Crystal record: Mg6Ir2Ag (P-3m1)

The starting structure is a calculated one from the Alexandria database (agm005749844).

r2SCAN: meta-GGA DFT (our DFT code), gave the structure
PBEsol: plane-wave DFT (our DFT code), relaxed for itself
MACE-MPA-0: machine-learned potential, relaxed for itself

Computing times, on virtual CPUs of a shared AMD EPYC server
Method | k-points | One run
r2SCAN (our DFT code) | 9×9×4 | 47 s on 1 CPU
r2SCAN (VASP) | 9×9×4 | not given
PBEsol (our DFT code) | 9×9×4 | 29 s on 1 CPU
r2SCAN+SOC (our DFT code) | 9×9×4 | 51 s on 2 CPUs
r2SCAN-L (VASP) | 9×9×4 | not given
HSE06 (our DFT code) | 9×9×4 | 50 s on 8 CPUs
HISS (our DFT code) | 9×9×4 | 51 s on 8 CPUs
MACE-MPA-0 | n/a | under 1 s on 1 CPU
One run is the wall time to compute the 9-atom cell from scratch, at fixed geometry with those k-points, plus any analysis of its bands, orbitals and charges, which differs between methods.

The density of states is a broadened average over interpolated bands, and can be 20% or more from the value at the Fermi level itself.

The crystal is trigonal (P-3m1). Its primitive cell in fractional coordinates:
a, b, c = 4.558, 4.558, 8.493 Å; α, β, γ = 90°, 90°, 120°
Mg 0 0 0.3064
Mg 0 0 0.6936
Mg 0.6667 0.3333 0.0984
Mg 0.3333 0.6667 0.9016
Mg 0.6667 0.3333 0.436
Mg 0.3333 0.6667 0.564
Ag 0 0 0
Ir 0.6667 0.3333 0.7577
Ir 0.3333 0.6667 0.2423

Formation energy (eV/atom): r2SCAN gives −0.275, PBEsol gives −0.225, MACE-MPA-0 gives −0.277
Volume per atom (Å³): r2SCAN gives 16.98, PBEsol gives 16.85, MACE-MPA-0 gives 17.36
Bulk modulus (GPa): PBEsol gives 86, MACE-MPA-0 gives 84
Density of states at E_F (states/eV per atom): r2SCAN gives 0.41, PBEsol gives 0.43
Shear modulus (GPa): PBEsol gives 31, MACE-MPA-0 gives 30
Debye temperature from elasticity (K): PBEsol gives 273, MACE-MPA-0 gives 271
Highest phonon at Γ (cm⁻¹): PBEsol gives 333, MACE-MPA-0 gives 312

It has no band gap in r2SCAN. It has none in HSE06 or HISS either.

At 0 K, PBEsol finds no imaginary vibration at the zone centre.